Relaxed structures: MgAl3B8

One point defect at a time was put into MgAl3B8: B vacancy (site 3 of 3); Mg-on-Al antisite (site 2 of 2); C interstitial. The perfect cell has 48 atoms. Its lattice was held, and the atoms relaxed.

A neutral B vacancy (site 3 of 3) in MgAl3B8 (Pmmm), 48-atom cell, relaxed in PBEsol:
{"group": "Fmm2", "cell": {"a": 12.052, "b": 13.062, "c": 10.477}, "sites": [["Al", "16e", 0.1172, 0.1173, 0.1202], ["Al", "16e", 0.1237, 0.1265, 0.6259], ["Al", "16e", 0.2491, 0.1251, 0.3746], ["B", "4a", 0, 0, 0.2122], ["B", "4a", 0, 0, 0.5429], ["B", "4a", 0, 0, 0.7071], ["B", "8b", 0.25, 0.25, 0.0425], ["B", "8b", 0.25, 0.25, 0.2077], ["B", "8c", 0, 0.2483, 0.7085], ["B", "8c", 0, 0.2497, 0.0428], ["B", "8d", 0.1243, 0, 0.4606], ["B", "8d", 0.1267, 0, 0.2924], ["B", "8d", 0.1273, 0, 0.7902], ["B", "8d", 0.1357, 0, 0.956], ["B", "8d", 0.2464, 0, 0.5421], ["B", "8d", 0.2496, 0, 0.7072], ["B", "16e", 0.1263, 0.2494, 0.7909], ["B", "16e", 0.1265, 0.2496, 0.9594], ["Mg", "8c", 0, 0.1187, 0.8815], ["Mg", "8c", 0, 0.1258, 0.3746]]}

A neutral Mg-on-Al antisite (site 2 of 2) in MgAl3B8 (Pmmm), 48-atom cell, relaxed in PBEsol:
{"group": "Fmmm", "cell": {"a": 10.477, "b": 12.052, "c": 13.062}, "sites": [["Al", "4b", 0, 0, 0.5], ["Al", "8i", 0, 0, 0.2498], ["Al", "16k", 0.25, 0.1268, 0.25], ["Al", "16o", 0.2486, 0.1263, 0], ["B", "16n", 0.1664, 0, 0.3749], ["B", "16n", 0.1686, 0, 0.1268], ["B", "32p", 0.0842, 0.1235, 0.3752], ["B", "32p", 0.0849, 0.1241, 0.1271], ["B", "32p", 0.1675, 0.2496, 0.3742], ["Mg", "4a", 0, 0, 0], ["Mg", "8c", 0, 0.25, 0.25], ["Mg", "8h", 0, 0.2489, 0]]}

A neutral C interstitial in MgAl3B8 (Pmmm), 48-atom cell, relaxed in PBEsol:
49
Lattice="0 5.2387 6.0262 0 -5.2387 6.0262 6.5311 -5.2387 0" pbc="T T T"
Al 6.504 -5.229 1.491
B 4.913 -3.488 1.524
B 1.635 -1.74 1.525
B 4.899 -6.107 3.013
B 4.91 -4.38 3.013
Al 3.29 -2.649 3.013
Al 6.509 -2.634 3.013
Al 0.119 -2.54 3.013
B 1.583 -0.844 3.013
B 1.535 0.87 3.013
B 4.902 -7.005 4.479
Al 3.308 -5.229 4.529
Al 6.504 -5.229 4.536
B 1.686 -3.501 4.498
B 4.913 -3.488 4.502
B 1.635 -1.74 4.501
B 4.904 -1.703 4.482
B 1.568 1.74 4.502
Al 3.158 -0.058 4.629
Mg 6.524 -7.863 6.018
B 1.629 -6.111 6.023
B 4.9 -6.122 6.02
B 1.632 -4.364 6.026
Mg 3.269 -2.625 6.028
Mg 6.524 -2.624 6.035
B 1.629 -0.873 6.029
B 4.9 -0.884 6.033
B 1.632 0.875 6.026
B 4.912 0.853 6.001
Mg 3.269 2.613 6.024
B 4.912 -4.386 6.052
Al 3.158 -5.297 7.423
B 1.627 -1.743 7.549
Al 0.115 -0.033 7.48
Al 3.308 0.01 7.523
B 4.904 -6.942 7.57
B 4.871 -3.555 7.638
B 1.568 -3.498 7.551
B 4.902 -1.766 7.574
B 1.686 1.737 7.555
B 4.827 -6.017 9.039
B 4.142 -4.374 9.039
C 5.653 -4.339 9.039
Al 3.149 -2.513 9.039
B 1.67 -0.842 9.039
B 1.778 0.868 9.039
B 4.871 -3.555 10.44
B 1.627 -1.743 10.529
Al 0.115 -0.033 10.599
